Relaxed structures: SiO2

Shear strain was applied to SiO2 between [100] and [010]. The strain is the decrease of the right angle between them, in hundredths of a radian. Only the atoms relaxed in the strained cells.

SiO2 (Cc), +1.2% shear strain between [100] and [010], relaxed in PBEsol (VASP):
12
Lattice="2.5161 -4.3512 0 2.5685 4.3817 0 -0.2244 -0.0013 8.3817" pbc="T T T"
O 3.131 1.465 0.226
Si 2.846 1.785 1.779
O 1.333 2.344 1.929
O 1.3 -1.457 2.309
O 3.071 0.446 2.667
Si 2.805 -1.144 2.823
O 2.987 -1.535 4.376
Si 2.792 -1.749 5.963
O 1.272 -2.238 6.24
O 1.298 1.456 6.478
O 3.136 -0.382 6.763
Si 2.799 1.18 7.023

SiO2 (Cc), +2.4% shear strain between [100] and [010], relaxed in PBEsol (VASP):
12
Lattice="2.4899 -4.3359 0 2.5947 4.3969 0 -0.2244 -0.0027 8.3817" pbc="T T T"
O 3.132 1.438 0.24
Si 2.825 1.795 1.781
O 3.805 -1.961 1.899
O 1.255 -1.464 2.311
O 3.006 0.465 2.692
Si 2.757 -1.131 2.819
O 2.953 -1.546 4.364
Si 2.814 -1.722 5.961
O 1.302 -2.19 6.307
O 1.356 1.469 6.455
O 3.209 -0.345 6.72
Si 2.848 1.203 7.027

SiO2 (Cc), +3.6% shear strain between [100] and [010], relaxed in PBEsol (VASP):
12
Lattice="2.4637 -4.3207 0 2.6209 4.4122 0 -0.2244 -0.004 8.3817" pbc="T T T"
O 3.128 1.419 0.251
Si 2.799 1.806 1.781
O 3.758 -1.917 1.872
O 1.206 -1.472 2.316
O 2.938 0.483 2.709
Si 2.707 -1.118 2.816
O 2.914 -1.546 4.355
Si 2.839 -1.695 5.96
O 1.343 -2.154 6.378
O 1.423 1.482 6.42
O 3.28 -0.314 6.687
Si 2.9 1.224 7.03
